Relaxed structures: BaSr5O6

In BaSr5O6, every Sr atom was replaced by Ca or Pb. Each began in the structure of BaSr5O6, and the atoms and the lattice relaxed within its symmetry.

BaSr5O6 (C2/m), relaxed in PBEsol (VASP):
{"group": "C2/m", "cell": {"a": 6.367, "b": 11.028, "c": 6.36, "beta": 109.5}, "sites": [["Ba", "2a", 0, 0, 0], ["O", "4i", 0.2412, 0.5, 0.2555], ["O", "8j", 0.2432, 0.328, 0.746], ["Sr", "2d", 0, 0.5, 0.5], ["Sr", "4g", 0, 0.3335, 0], ["Sr", "4h", 0, 0.168, 0.5]]}

BaCa5O6 (C2/m), relaxed in PBEsol (VASP):
{"group": "C2/m", "cell": {"a": 6.025, "b": 10.439, "c": 5.999, "beta": 109.58}, "sites": [["Ba", "2a", 0, 0, 0], ["Ca", "2d", 0, 0.5, 0.5], ["Ca", "4g", 0, 0.3333, 0], ["Ca", "4h", 0, 0.1696, 0.5], ["O", "4i", 0.2331, 0.5, 0.2628], ["O", "8j", 0.2362, 0.3223, 0.7433]]}

BaCa5O6 (C2/m), relaxed in r2SCAN (VASP):
{"group": "C2/m", "cell": {"a": 6.069, "b": 10.514, "c": 6.043, "beta": 109.59}, "sites": [["Ba", "2a", 0, 0, 0], ["Ca", "2d", 0, 0.5, 0.5], ["Ca", "4g", 0, 0.3332, 0], ["Ca", "4h", 0, 0.1695, 0.5], ["O", "4i", 0.2332, 0.5, 0.2633], ["O", "8j", 0.2361, 0.3222, 0.7433]]}

BaPb5O6 (C2/m), unstable to distortion according to a learned potential, relaxed in PBEsol (VASP):
{"group": "C2/m", "cell": {"a": 6.508, "b": 11.047, "c": 6.41, "beta": 107.5}, "sites": [["Ba", "2a", 0, 0, 0], ["O", "4i", 0.2067, 0.5, 0.1978], ["O", "8j", 0.2264, 0.3306, 0.7233], ["Pb", "2d", 0, 0.5, 0.5], ["Pb", "4g", 0, 0.3389, 0], ["Pb", "4h", 0, 0.1802, 0.5]]}

BaPb5O6 (C2/m), unstable to distortion according to a learned potential, relaxed in r2SCAN (VASP):
{"group": "C2/m", "cell": {"a": 6.598, "b": 11.115, "c": 6.473, "beta": 106.06}, "sites": [["Ba", "2a", 0, 0, 0], ["O", "4i", 0.1949, 0.5, 0.1821], ["O", "8j", 0.216, 0.3294, 0.7139], ["Pb", "2d", 0, 0.5, 0.5], ["Pb", "4g", 0, 0.3399, 0], ["Pb", "4h", 0, 0.1836, 0.5]]}

BaCa5O6 (C2/m), held on the lattice of BaSr5O6, relaxed in HSE06 (VASP):
{"group": "C2/m", "cell": {"a": 6.405, "b": 11.096, "c": 6.398, "beta": 109.49}, "sites": [["Ba", "2a", 0, 0, 0], ["Ca", "2d", 0, 0.5, 0.5], ["Ca", "4g", 0, 0.3374, 0], ["Ca", "4h", 0, 0.1792, 0.5], ["O", "4i", 0.2223, 0.5, 0.2503], ["O", "8j", 0.2374, 0.3234, 0.7413]]}

BaCa5O6 (C2/m), held on the lattice of BaSr5O6, relaxed in PBEsol (VASP):
{"group": "C2/m", "cell": {"a": 6.367, "b": 11.028, "c": 6.36, "beta": 109.5}, "sites": [["Ba", "2a", 0, 0, 0], ["Ca", "2d", 0, 0.5, 0.5], ["Ca", "4g", 0, 0.3378, 0], ["Ca", "4h", 0, 0.1793, 0.5], ["O", "4i", 0.221, 0.5, 0.2486], ["O", "8j", 0.237, 0.3236, 0.7405]]}

BaCa5O6 (C2/m), held on the lattice of BaSr5O6, relaxed in r2SCAN (VASP):
{"group": "C2/m", "cell": {"a": 6.414, "b": 11.11, "c": 6.407, "beta": 109.5}, "sites": [["Ba", "2a", 0, 0, 0], ["Ca", "2d", 0, 0.5, 0.5], ["Ca", "4g", 0, 0.3363, 0], ["Ca", "4h", 0, 0.1778, 0.5], ["O", "4i", 0.2238, 0.5, 0.2529], ["O", "8j", 0.237, 0.3229, 0.7421]]}
